Relaxed structures: Pt4Cu5Al

In Pt4Cu5Al, one Cu atom in 15 (next to 2 Al, 6 Cu and 4 Pt) was replaced by Li or Cd. All runs used one cell of 30 atoms, in which the atoms and the lattice relaxed.

Pt4Cu5Al (P-1), relaxed in PBEsol:
{"group": "P-1", "cell": {"a": 4.423, "b": 5.247, "c": 6.09, "alpha": 76.13, "beta": 74.21, "gamma": 78.45}, "sites": [["Al", "1c", 0, 0.5, 0], ["Cu", "1a", 0, 0, 0], ["Cu", "2i", 0.2113, 0.2886, 0.6004], ["Cu", "2i", 0.4107, 0.0915, 0.1972], ["Pt", "2i", 0.1862, 0.7955, 0.6104], ["Pt", "2i", 0.3859, 0.603, 0.199]]}

Pt4Cu5Al (P-1), relaxed in HSE06:
{"group": "P-1", "cell": {"a": 4.427, "b": 5.293, "c": 6.174, "alpha": 75.89, "beta": 74.06, "gamma": 79.62}, "sites": [["Al", "1c", 0, 0.5, 0], ["Cu", "1a", 0, 0, 0], ["Cu", "2i", 0.2124, 0.2878, 0.6003], ["Cu", "2i", 0.4106, 0.0899, 0.1991], ["Pt", "2i", 0.1834, 0.7924, 0.612], ["Pt", "2i", 0.386, 0.6013, 0.1972]]}

Pt4Cu5Al (P-1), relaxed in HISS:
{"group": "P-1", "cell": {"a": 4.414, "b": 5.284, "c": 6.164, "alpha": 75.84, "beta": 74.05, "gamma": 79.79}, "sites": [["Al", "1c", 0, 0.5, 0], ["Cu", "1a", 0, 0, 0], ["Cu", "2i", 0.2128, 0.2873, 0.6008], ["Cu", "2i", 0.4107, 0.0894, 0.1992], ["Pt", "2i", 0.1828, 0.7917, 0.6123], ["Pt", "2i", 0.3857, 0.6003, 0.1971]]}

Li substituting for Cu (next to 2 Al, 6 Cu and 4 Pt) in Pt4Cu5Al (P-1), 1 in 15, relaxed in r2SCAN:
{"group": "P-1", "cell": {"a": 7.065, "b": 7.453, "c": 8.818, "alpha": 111.22, "beta": 96.34, "gamma": 108.27}, "sites": [["Al", "1h", 0.5, 0.5, 0.5], ["Al", "2i", 0.1694, 0.8314, 0.1717], ["Cu", "2i", 0.0423, 0.7694, 0.4392], ["Cu", "2i", 0.0955, 0.2969, 0.2946], ["Cu", "2i", 0.2407, 0.3716, 0.0395], ["Cu", "2i", 0.2931, 0.8968, 0.8921], ["Cu", "2i", 0.3341, 0.6643, 0.333], ["Cu", "2i", 0.3745, 0.4382, 0.775], ["Cu", "2i", 0.428, 0.9634, 0.6247], ["Li", "1a", 0, 0, 0], ["Pt", "2i", 0.0605, 0.5313, 0.8643], ["Pt", "2i", 0.128, 0.0746, 0.7397], ["Pt", "2i", 0.2038, 0.5926, 0.594], ["Pt", "2i", 0.2731, 0.1433, 0.4709], ["Pt", "2i", 0.3912, 0.1899, 0.1944], ["Pt", "2i", 0.4653, 0.7438, 0.074]]}

Li substituting for Cu (next to 2 Al, 6 Cu and 4 Pt) in Pt4Cu5Al (P-1), 1 in 15, relaxed in PBEsol:
{"group": "P-1", "cell": {"a": 7.03, "b": 7.459, "c": 8.744, "alpha": 110.96, "beta": 96.42, "gamma": 108.55}, "sites": [["Al", "1h", 0.5, 0.5, 0.5], ["Al", "2i", 0.1691, 0.8317, 0.1711], ["Cu", "2i", 0.0418, 0.7694, 0.4392], ["Cu", "2i", 0.0958, 0.2967, 0.294], ["Cu", "2i", 0.2398, 0.3712, 0.0397], ["Cu", "2i", 0.293, 0.897, 0.8925], ["Cu", "2i", 0.334, 0.6646, 0.333], ["Cu", "2i", 0.3741, 0.4379, 0.7748], ["Cu", "2i", 0.4283, 0.9634, 0.6247], ["Li", "1a", 0, 0, 0], ["Pt", "2i", 0.0612, 0.5303, 0.8639], ["Pt", "2i", 0.1289, 0.0739, 0.739], ["Pt", "2i", 0.2031, 0.5932, 0.5943], ["Pt", "2i", 0.2724, 0.1433, 0.4709], ["Pt", "2i", 0.3928, 0.1904, 0.1947], ["Pt", "2i", 0.4657, 0.743, 0.0734]]}

Li substituting for Cu (next to 2 Al, 6 Cu and 4 Pt) in Pt4Cu5Al (P-1), 1 in 15, relaxed in HSE06:
{"group": "P-1", "cell": {"a": 7.092, "b": 7.441, "c": 8.893, "alpha": 111.54, "beta": 96.18, "gamma": 108.0}, "sites": [["Al", "1h", 0.5, 0.5, 0.5], ["Al", "2i", 0.1695, 0.8314, 0.1707], ["Cu", "2i", 0.0423, 0.77, 0.4402], ["Cu", "2i", 0.0938, 0.2964, 0.2935], ["Cu", "2i", 0.2407, 0.3704, 0.0399], ["Cu", "2i", 0.2917, 0.8965, 0.8922], ["Cu", "2i", 0.3339, 0.6645, 0.3332], ["Cu", "2i", 0.375, 0.4382, 0.7749], ["Cu", "2i", 0.4265, 0.9638, 0.6253], ["Li", "1a", 0, 0, 0], ["Pt", "2i", 0.061, 0.5286, 0.8649], ["Pt", "2i", 0.1275, 0.0765, 0.7397], ["Pt", "2i", 0.2042, 0.5908, 0.5939], ["Pt", "2i", 0.2729, 0.1436, 0.4693], ["Pt", "2i", 0.3925, 0.1891, 0.1959], ["Pt", "2i", 0.4645, 0.7445, 0.0736]]}

Li substituting for Cu (next to 2 Al, 6 Cu and 4 Pt) in Pt4Cu5Al (P-1), 1 in 15, relaxed in HISS:
{"group": "P-1", "cell": {"a": 7.081, "b": 7.404, "c": 8.895, "alpha": 111.68, "beta": 96.13, "gamma": 107.82}, "sites": [["Al", "1h", 0.5, 0.5, 0.5], ["Al", "2i", 0.1698, 0.8313, 0.171], ["Cu", "2i", 0.0431, 0.7704, 0.4405], ["Cu", "2i", 0.0936, 0.2965, 0.2932], ["Cu", "2i", 0.2409, 0.3705, 0.0404], ["Cu", "2i", 0.2909, 0.8961, 0.8921], ["Cu", "2i", 0.3339, 0.6645, 0.3334], ["Cu", "2i", 0.3758, 0.4384, 0.775], ["Cu", "2i", 0.4262, 0.9639, 0.625], ["Li", "1a", 0, 0, 0], ["Pt", "2i", 0.0614, 0.5276, 0.8651], ["Pt", "2i", 0.1272, 0.0772, 0.7397], ["Pt", "2i", 0.2043, 0.5901, 0.5939], ["Pt", "2i", 0.2727, 0.1442, 0.4689], ["Pt", "2i", 0.393, 0.1884, 0.1963], ["Pt", "2i", 0.4644, 0.745, 0.0736]]}

Cd substituting for Cu (next to 2 Al, 6 Cu and 4 Pt) in Pt4Cu5Al (P-1), 1 in 15, relaxed in r2SCAN:
{"group": "P-1", "cell": {"a": 7.099, "b": 7.51, "c": 8.865, "alpha": 111.25, "beta": 96.24, "gamma": 108.47}, "sites": [["Al", "1h", 0.5, 0.5, 0.5], ["Al", "2i", 0.1746, 0.8283, 0.1811], ["Cd", "1a", 0, 0, 0], ["Cu", "2i", 0.0425, 0.7666, 0.4379], ["Cu", "2i", 0.0974, 0.3028, 0.3025], ["Cu", "2i", 0.2467, 0.3785, 0.0385], ["Cu", "2i", 0.3008, 0.8968, 0.8915], ["Cu", "2i", 0.3366, 0.6618, 0.3341], ["Cu", "2i", 0.3723, 0.4392, 0.7757], ["Cu", "2i", 0.4281, 0.9629, 0.6233], ["Pt", "2i", 0.0599, 0.5346, 0.8656], ["Pt", "2i", 0.1291, 0.075, 0.7352], ["Pt", "2i", 0.2043, 0.5944, 0.5954], ["Pt", "2i", 0.2731, 0.1435, 0.473], ["Pt", "2i", 0.3955, 0.1947, 0.1997], ["Pt", "2i", 0.4649, 0.7448, 0.0751]]}

Cd substituting for Cu (next to 2 Al, 6 Cu and 4 Pt) in Pt4Cu5Al (P-1), 1 in 15, relaxed in PBEsol:
{"group": "P-1", "cell": {"a": 7.066, "b": 7.501, "c": 8.796, "alpha": 111.03, "beta": 96.34, "gamma": 108.64}, "sites": [["Al", "1h", 0.5, 0.5, 0.5], ["Al", "2i", 0.1746, 0.8287, 0.1807], ["Cd", "1a", 0, 0, 0], ["Cu", "2i", 0.042, 0.7669, 0.438], ["Cu", "2i", 0.0978, 0.3027, 0.3018], ["Cu", "2i", 0.2458, 0.378, 0.0389], ["Cu", "2i", 0.3003, 0.8968, 0.8917], ["Cu", "2i", 0.3365, 0.6622, 0.3341], ["Cu", "2i", 0.3722, 0.4389, 0.7754], ["Cu", "2i", 0.4282, 0.9628, 0.6233], ["Pt", "2i", 0.0609, 0.5336, 0.8653], ["Pt", "2i", 0.1299, 0.0744, 0.7349], ["Pt", "2i", 0.2036, 0.5946, 0.5956], ["Pt", "2i", 0.2723, 0.1436, 0.4729], ["Pt", "2i", 0.3967, 0.1944, 0.1994], ["Pt", "2i", 0.4655, 0.744, 0.0745]]}

Cd substituting for Cu (next to 2 Al, 6 Cu and 4 Pt) in Pt4Cu5Al (P-1), 1 in 15, relaxed in HSE06:
{"group": "P-1", "cell": {"a": 7.119, "b": 7.519, "c": 8.929, "alpha": 111.5, "beta": 96.01, "gamma": 108.44}, "sites": [["Al", "1h", 0.5, 0.5, 0.5], ["Al", "2i", 0.1746, 0.8283, 0.1805], ["Cd", "1a", 0, 0, 0], ["Cu", "2i", 0.0423, 0.767, 0.4386], ["Cu", "2i", 0.0954, 0.3022, 0.302], ["Cu", "2i", 0.247, 0.3779, 0.0383], ["Cu", "2i", 0.3003, 0.896, 0.8912], ["Cu", "2i", 0.3367, 0.6621, 0.3342], ["Cu", "2i", 0.3724, 0.4394, 0.7757], ["Cu", "2i", 0.4269, 0.963, 0.624], ["Pt", "2i", 0.06, 0.5326, 0.8662], ["Pt", "2i", 0.1284, 0.0763, 0.7357], ["Pt", "2i", 0.2054, 0.5929, 0.5953], ["Pt", "2i", 0.2728, 0.1436, 0.4719], ["Pt", "2i", 0.3947, 0.1934, 0.2004], ["Pt", "2i", 0.4641, 0.7456, 0.0749]]}

Cd substituting for Cu (next to 2 Al, 6 Cu and 4 Pt) in Pt4Cu5Al (P-1), 1 in 15, relaxed in HISS:
{"group": "P-1", "cell": {"a": 7.104, "b": 7.486, "c": 8.929, "alpha": 111.62, "beta": 95.94, "gamma": 108.33}, "sites": [["Al", "1h", 0.5, 0.5, 0.5], ["Al", "2i", 0.1746, 0.8284, 0.1805], ["Cd", "1a", 0, 0, 0], ["Cu", "2i", 0.043, 0.7672, 0.4388], ["Cu", "2i", 0.095, 0.3024, 0.3017], ["Cu", "2i", 0.2471, 0.3778, 0.0385], ["Cu", "2i", 0.2997, 0.8957, 0.8911], ["Cu", "2i", 0.3368, 0.6621, 0.3342], ["Cu", "2i", 0.373, 0.4396, 0.7758], ["Cu", "2i", 0.4267, 0.9631, 0.6239], ["Pt", "2i", 0.0603, 0.532, 0.8664], ["Pt", "2i", 0.1282, 0.0766, 0.736], ["Pt", "2i", 0.2057, 0.5923, 0.5953], ["Pt", "2i", 0.2724, 0.1441, 0.4717], ["Pt", "2i", 0.3945, 0.1927, 0.2005], ["Pt", "2i", 0.4639, 0.746, 0.0749]]}
